Relaxed structures: Zr4GeSi

Biaxial strain was applied to Zr4GeSi in the (100) plane. Positive strain is tensile. The atoms and the rest of the lattice relaxed, so that the only stress is the imposed one.

Zr4GeSi (I422), relaxed in AM05 (VASP):
{"group": "I422", "cell": {"a": 6.576, "c": 5.317}, "sites": [["Ge", "2a", 0, 0, 0], ["Si", "2b", 0, 0, 0.5], ["Zr", "8j", 0.157, 0.343, 0.25]]}

Zr4GeSi (I422), relaxed in MS-B86bl (VASP):
{"group": "I422", "cell": {"a": 6.642, "c": 5.353}, "sites": [["Ge", "2a", 0, 0, 0], ["Si", "2b", 0, 0, 0.5], ["Zr", "8j", 0.1572, 0.3428, 0.25]]}

Zr4GeSi (I422), relaxed in HISS (our DFT code):
{"group": "I422", "cell": {"a": 6.639, "c": 5.315}, "sites": [["Ge", "2a", 0, 0, 0], ["Si", "2b", 0, 0, 0.5], ["Zr", "8j", 0.1566, 0.3434, 0.25]]}

Zr4GeSi (I422), -1.5% biaxial strain in the (100) plane, relaxed in r2SCAN (our DFT code):
{"group": "I222", "cell": {"a": 5.273, "b": 6.549, "c": 6.709}, "sites": [["Ge", "2a", 0, 0, 0], ["Si", "2b", 0, 0.5, 0.5], ["Zr", "8k", 0.25, 0.1556, 0.3423]]}

Zr4GeSi (I422), -1.5% biaxial strain in the (100) plane, relaxed in PBEsol (our DFT code):
{"group": "I222", "cell": {"a": 5.236, "b": 6.475, "c": 6.641}, "sites": [["Ge", "2a", 0, 0, 0], ["Si", "2b", 0, 0.5, 0.5], ["Zr", "8k", 0.25, 0.1555, 0.3422]]}

Zr4GeSi (I422), -1.5% biaxial strain in the (100) plane, relaxed in r2SCAN+rVV10 (our DFT code):
{"group": "I222", "cell": {"a": 5.259, "b": 6.532, "c": 6.692}, "sites": [["Ge", "2a", 0, 0, 0], ["Si", "2b", 0, 0.5, 0.5], ["Zr", "8k", 0.25, 0.1555, 0.3424]]}

Zr4GeSi (I422), -1.5% biaxial strain in the (100) plane, relaxed in MS-B86bl (VASP):
{"group": "I222", "cell": {"a": 5.273, "b": 6.543, "c": 6.704}, "sites": [["Ge", "2a", 0, 0, 0], ["Si", "2b", 0, 0.5, 0.5], ["Zr", "8k", 0.25, 0.1559, 0.3419]]}

Zr4GeSi (I422), -1.5% biaxial strain in the (100) plane, relaxed in HSE06 (our DFT code):
{"group": "I222", "cell": {"a": 5.257, "b": 6.534, "c": 6.699}, "sites": [["Ge", "2a", 0, 0, 0], ["Si", "2b", 0, 0.5, 0.5], ["Zr", "8k", 0.25, 0.3449, 0.8426]]}

Zr4GeSi (I422), -1.5% biaxial strain in the (100) plane, relaxed in HISS (our DFT code):
{"group": "I222", "cell": {"a": 5.236, "b": 6.539, "c": 6.701}, "sites": [["Ge", "2a", 0, 0, 0], ["Si", "2b", 0, 0.5, 0.5], ["Zr", "8k", 0.2499, 0.345, 0.8428]]}

Zr4GeSi (I422), -3% biaxial strain in the (100) plane, relaxed in r2SCAN (our DFT code):
{"group": "I222", "cell": {"a": 5.193, "b": 6.449, "c": 6.775}, "sites": [["Ge", "2a", 0, 0, 0], ["Si", "2b", 0, 0.5, 0.5], ["Zr", "8k", 0.2499, 0.1544, 0.3414]]}

Zr4GeSi (I422), -3% biaxial strain in the (100) plane, relaxed in PBEsol (our DFT code):
{"group": "I222", "cell": {"a": 5.156, "b": 6.377, "c": 6.712}, "sites": [["Ge", "2a", 0, 0, 0], ["Si", "2b", 0, 0.5, 0.5], ["Zr", "8k", 0.2499, 0.1542, 0.3411]]}

Zr4GeSi (I422), -3% biaxial strain in the (100) plane, relaxed in r2SCAN+rVV10 (our DFT code):
{"group": "I222", "cell": {"a": 5.179, "b": 6.433, "c": 6.758}, "sites": [["Ge", "2a", 0, 0, 0], ["Si", "2b", 0, 0.5, 0.5], ["Zr", "8k", 0.2499, 0.1542, 0.3415]]}

Zr4GeSi (I422), -3% biaxial strain in the (100) plane, relaxed in MS-B86bl (VASP):
{"group": "I222", "cell": {"a": 5.192, "b": 6.443, "c": 6.771}, "sites": [["Ge", "2a", 0, 0, 0], ["Si", "2b", 0, 0.5, 0.5], ["Zr", "8k", 0.25, 0.1546, 0.341]]}

Zr4GeSi (I422), -3% biaxial strain in the (100) plane, relaxed in HSE06 (our DFT code):
{"group": "I222", "cell": {"a": 5.177, "b": 6.435, "c": 6.767}, "sites": [["Ge", "2a", 0, 0, 0], ["Si", "2b", 0, 0.5, 0.5], ["Zr", "8k", 0.2499, 0.3464, 0.8418]]}

Zr4GeSi (I422), -3% biaxial strain in the (100) plane, relaxed in HISS (our DFT code):
{"group": "I222", "cell": {"a": 5.156, "b": 6.44, "c": 6.764}, "sites": [["Ge", "2a", 0, 0, 0], ["Si", "2b", 0, 0.5, 0.5], ["Zr", "8k", 0.2499, 0.3464, 0.8421]]}

Zr4GeSi (I422), -4.5% biaxial strain in the (100) plane, relaxed in r2SCAN (our DFT code):
{"group": "I222", "cell": {"a": 5.113, "b": 6.349, "c": 6.848}, "sites": [["Ge", "2a", 0, 0, 0], ["Si", "2b", 0, 0.5, 0.5], ["Zr", "8k", 0.2499, 0.153, 0.3404]]}

Zr4GeSi (I422), -4.5% biaxial strain in the (100) plane, relaxed in PBEsol (our DFT code):
{"group": "I222", "cell": {"a": 5.076, "b": 6.278, "c": 6.79}, "sites": [["Ge", "2a", 0, 0, 0], ["Si", "2b", 0, 0.5, 0.5], ["Zr", "8k", 0.2499, 0.1528, 0.3399]]}

Zr4GeSi (I422), -4.5% biaxial strain in the (100) plane, relaxed in AM05 (VASP):
{"group": "I222", "cell": {"a": 5.078, "b": 6.28, "c": 6.791}, "sites": [["Ge", "2a", 0, 0, 0], ["Si", "2b", 0, 0.5, 0.5], ["Zr", "8k", 0.2499, 0.1528, 0.3399]]}

Zr4GeSi (I422), -4.5% biaxial strain in the (100) plane, relaxed in r2SCAN+rVV10 (our DFT code):
{"group": "I222", "cell": {"a": 5.099, "b": 6.333, "c": 6.831}, "sites": [["Ge", "2a", 0, 0, 0], ["Si", "2b", 0, 0.5, 0.5], ["Zr", "8k", 0.2499, 0.1529, 0.3405]]}

Zr4GeSi (I422), -4.5% biaxial strain in the (100) plane, relaxed in MS-B86bl (VASP):
{"group": "I222", "cell": {"a": 5.112, "b": 6.344, "c": 6.845}, "sites": [["Ge", "2a", 0, 0, 0], ["Si", "2b", 0, 0.5, 0.5], ["Zr", "8k", 0.25, 0.1532, 0.3399]]}

Zr4GeSi (I422), -4.5% biaxial strain in the (100) plane, relaxed in HSE06 (our DFT code):
{"group": "I222", "cell": {"a": 5.097, "b": 6.335, "c": 6.836}, "sites": [["Ge", "2a", 0, 0, 0], ["Si", "2b", 0, 0.5, 0.5], ["Zr", "8k", 0.25, 0.3478, 0.841]]}

Zr4GeSi (I422), -4.5% biaxial strain in the (100) plane, relaxed in HISS (our DFT code):
{"group": "I222", "cell": {"a": 5.076, "b": 6.34, "c": 6.827}, "sites": [["Ge", "2a", 0, 0, 0], ["Si", "2b", 0, 0.5, 0.5], ["Zr", "8k", 0.2499, 0.3477, 0.8413]]}

Zr4GeSi (I422), -4.5% biaxial strain in the (100) plane, other dimensions held, relaxed in r2SCAN (our DFT code):
{"group": "I222", "cell": {"a": 5.113, "b": 6.349, "c": 6.648}, "sites": [["Ge", "2a", 0, 0, 0], ["Si", "2b", 0, 0.5, 0.5], ["Zr", "8k", 0.2499, 0.1538, 0.342]]}

Zr4GeSi (I422), -4.5% biaxial strain in the (100) plane, other dimensions held, relaxed in PBEsol (our DFT code):
{"group": "I222", "cell": {"a": 5.076, "b": 6.278, "c": 6.574}, "sites": [["Ge", "2a", 0, 0, 0], ["Si", "2b", 0, 0.5, 0.5], ["Zr", "8k", 0.2499, 0.1536, 0.3419]]}

Zr4GeSi (I422), -4.5% biaxial strain in the (100) plane, other dimensions held, relaxed in r2SCAN+rVV10 (our DFT code):
{"group": "I222", "cell": {"a": 5.099, "b": 6.333, "c": 6.632}, "sites": [["Ge", "2a", 0, 0, 0], ["Si", "2b", 0, 0.5, 0.5], ["Zr", "8k", 0.2499, 0.1537, 0.3421]]}

Zr4GeSi (I422), -4.5% biaxial strain in the (100) plane, other dimensions held, relaxed in MS-B86bl (VASP):
{"group": "I222", "cell": {"a": 5.112, "b": 6.344, "c": 6.642}, "sites": [["Ge", "2a", 0, 0, 0], ["Si", "2b", 0, 0.5, 0.5], ["Zr", "8k", 0.25, 0.1541, 0.3416]]}

Zr4GeSi (I422), -4.5% biaxial strain in the (100) plane, other dimensions held, relaxed in HSE06 (our DFT code):
{"group": "I222", "cell": {"a": 5.097, "b": 6.335, "c": 6.634}, "sites": [["Ge", "2a", 0, 0, 0], ["Si", "2b", 0, 0.5, 0.5], ["Zr", "8k", 0.25, 0.3468, 0.8423]]}

Zr4GeSi (I422), -4.5% biaxial strain in the (100) plane, other dimensions held, relaxed in HISS (our DFT code):
{"group": "I222", "cell": {"a": 5.076, "b": 6.34, "c": 6.639}, "sites": [["Ge", "2a", 0, 0, 0], ["Si", "2b", 0, 0.5, 0.5], ["Zr", "8k", 0.2499, 0.3469, 0.8425]]}
